Relaxed structures: Cd3Hg3SeTe5

One point defect at a time was put into Cd3Hg3SeTe5: Cd vacancy (site 1 of 3); Se-on-Hg antisite (site 2 of 3); Hg vacancy (site 3 of 3). The perfect cell has 24 atoms. Its lattice was held, and the atoms relaxed.

Cd3Hg3SeTe5 (Pmm2), relaxed in PBEsol:
{"group": "Pmm2", "cell": {"a": 4.559, "b": 4.562, "c": 19.22}, "sites": [["Cd", "1a", 0, 0, 0.0064], ["Cd", "1a", 0, 0, 0.6649], ["Cd", "1d", 0.5, 0.5, 0.176], ["Hg", "1a", 0, 0, 0.3237], ["Hg", "1d", 0.5, 0.5, 0.4939], ["Hg", "1d", 0.5, 0.5, 0.8357], ["Se", "1b", 0, 0.5, 0.2486], ["Te", "1b", 0, 0.5, 0.5798], ["Te", "1b", 0, 0.5, 0.9213], ["Te", "1c", 0.5, 0, 0.0912], ["Te", "1c", 0.5, 0, 0.4086], ["Te", "1c", 0.5, 0, 0.7499]]}

A neutral Cd vacancy (site 1 of 3) in Cd3Hg3SeTe5 (Pmm2), 24-atom cell, relaxed in PBEsol:
23
Lattice="-4.5594 4.5621 0 -4.5594 -4.5621 0 4.5594 0 19.2203" pbc="T T T"
Cd -4.559 0 0.16
Te -7.05 0 1.49
Te -2.069 0 1.49
Cd -2.28 -2.281 3.14
Cd -2.28 2.281 3.14
Se -4.559 -2.261 4.638
Se -4.559 2.261 4.638
Hg -4.559 0 6.128
Hg 0 0 6.052
Te -6.856 0 7.807
Te -2.263 0 7.807
Hg -2.28 -2.281 9.487
Hg -2.28 2.281 9.487
Te 0 -2.299 11.195
Te 0 2.299 11.195
Cd -4.559 0 12.929
Cd 0 0 12.856
Te -2.252 0 14.565
Te 2.252 0 14.565
Hg -2.28 -2.281 16.324
Hg -2.28 2.281 16.324
Te 0 -2.477 17.942
Te 0 2.477 17.942

A neutral Cd vacancy (site 1 of 3) in Cd3Hg3SeTe5 (Pmm2), 24-atom cell, relaxed in r2SCAN:
23
Lattice="-4.6059 4.6077 0 -4.6059 -4.6077 0 4.6059 0 19.3868" pbc="T T T"
Cd -4.606 0 0.144
Te -7.057 0 1.596
Te -2.155 0 1.596
Cd -2.303 -2.304 3.233
Cd -2.303 2.304 3.233
Se -4.606 -2.289 4.728
Se -4.606 2.289 4.728
Hg 0 0 6.131
Hg -4.606 0 6.204
Te -6.924 0 7.887
Te -2.288 0 7.887
Hg -2.303 -2.304 9.564
Hg -2.303 2.304 9.564
Te 0 -2.316 11.274
Te 0 2.316 11.274
Cd 0 0 12.948
Cd -4.606 0 13
Te -2.283 0 14.64
Te 2.283 0 14.64
Hg -2.303 -2.304 16.415
Hg -2.303 2.304 16.415
Te 0 -2.45 18.014
Te 0 2.45 18.014

A neutral Se-on-Hg antisite (site 2 of 3) in Cd3Hg3SeTe5 (Pmm2), 24-atom cell, relaxed in PBEsol:
24
Lattice="-4.5594 4.5621 0 -4.5594 -4.5621 0 4.5594 0 19.2203" pbc="T T T"
Cd -4.61 -0.021 0.144
Cd -0.043 0.03 0.147
Te -6.876 0.008 1.781
Te -2.319 0.022 1.771
Cd -2.125 -2.26 3.383
Cd -2.339 2.292 3.426
Se -4.495 -2.259 4.65
Se -4.533 2.319 4.925
Hg -4.581 -0.104 6.199
Hg 0.033 0.189 6.259
Te -2.27 0.23 7.844
Te -6.804 -0.194 7.895
Se -1.598 -2.259 8.859
Hg -2.247 2.22 10.044
Te 0.244 2.263 11.114
Te -0.173 -2.304 11.211
Cd -4.808 -0.176 12.813
Cd -0.242 0.131 12.803
Te -2.49 0.035 14.439
Te 2.066 -0.045 14.444
Hg -2.364 -2.283 16.02
Hg -2.329 2.276 16.15
Te -0.105 -2.278 17.708
Te -0.046 2.285 17.752

A neutral Hg vacancy (site 3 of 3) in Cd3Hg3SeTe5 (Pmm2), 24-atom cell, relaxed in PBEsol:
23
Lattice="-4.5594 4.5621 0 -4.5594 -4.5621 0 4.5594 0 19.2203" pbc="T T T"
Te -6.839 0.015 1.624
Te -2.28 -0.015 1.624
Cd -2.28 -2.281 3.3
Cd -2.28 2.281 3.26
Se -4.567 -2.281 4.741
Se -4.552 2.281 4.741
Hg -4.559 0 6.216
Hg 0 0 6.216
Te -6.839 0.018 7.904
Te -2.28 -0.018 7.904
Hg -2.28 -2.281 9.637
Hg -2.28 2.281 9.554
Te 0.025 -2.281 11.267
Te -0.025 2.281 11.267
Cd -4.559 0 12.988
Cd 0 0 12.988
Te -2.28 -0.166 14.61
Te 2.28 0.166 14.61
Hg -2.28 2.281 16.112
Te -0.196 -2.281 17.485
Te 0.196 2.281 17.485
Cd -4.559 0 19.133
Cd 0 0 19.133

A neutral Hg vacancy (site 3 of 3) in Cd3Hg3SeTe5 (Pmm2), 24-atom cell, relaxed in r2SCAN:
23
Lattice="-4.6059 4.6077 0 -4.6059 -4.6077 0 4.6059 0 19.3868" pbc="T T T"
Te -6.909 0.011 1.673
Te -2.303 -0.011 1.673
Cd -2.303 -2.304 3.347
Cd -2.303 2.304 3.319
Se -4.611 -2.304 4.79
Se -4.601 2.304 4.79
Hg -4.606 0 6.268
Hg 0 0 6.268
Te -6.909 0.016 7.957
Te -2.303 -0.016 7.957
Hg -2.303 2.304 9.619
Hg -2.303 -2.304 9.695
Te 0.02 -2.304 11.331
Te -0.02 2.304 11.331
Cd -4.606 0 13.066
Cd 0 0 13.066
Te -2.303 -0.124 14.687
Te 2.303 0.124 14.687
Hg -2.303 2.304 16.255
Te -0.155 -2.304 17.687
Te 0.155 2.304 17.687
Cd -4.606 0 19.336
Cd 0 0 19.336
